Relaxed structures: Si

Films of Si were cut with (001) or (100) faces. Hydrogen caps every broken bond. The in-plane lattice was held at the bulk's, and all atoms relaxed.

The (001) surface of Si (C2/m), 11.1 Å film, hydrogen-capped, relaxed in PBE (VASP):
20
Lattice="7.2178 -0.0032 0 -1.0357 3.7267 0 0 0 26.0856" pbc="T T F"
H 5.807 1.612 6.844
H 0.894 2.256 7.208
Si -0.386 1.9 7.901
H 3.174 0.882 7.999
Si 6.101 3.701 9.225
Si 3.451 0.958 9.471
Si 4.032 3.127 10.159
Si 1.579 0.439 10.789
Si 1.279 2.363 12.12
Si 3.558 2.996 12.487
Si 4.82 1.339 13.599
Si -0.119 1.975 13.965
Si 0.617 0.172 15.296
Si 4.346 1.207 15.926
Si 4.927 3.376 16.614
Si 2.277 0.633 16.86
H 5.204 3.453 18.086
Si 1.546 2.437 18.185
H 0.266 2.081 18.878
H 2.571 2.722 19.242

The (100) surface of Si (C2/m), 10.4 Å film, hydrogen-capped, relaxed in PBE (VASP):
16
Lattice="3.8679 -0.0002 0 -0.0008 6.3606 0 0 0 23.6558" pbc="T T F"
H 3.867 6.177 6.307
H 1.933 2.946 6.712
Si 3.867 6.163 7.806
Si 1.933 2.969 8.218
Si 1.934 0.722 8.767
Si 3.867 4.099 8.847
Si 1.933 6.305 11.031
Si 3.867 4.905 11.055
Si 1.933 1.716 12.625
Si 3.867 3.115 12.601
Si 3.867 3.922 14.809
Si 1.933 0.938 14.889
Si 1.933 5.052 15.438
Si 3.867 1.857 15.849
H 1.933 5.074 16.944
H 3.867 1.843 17.348
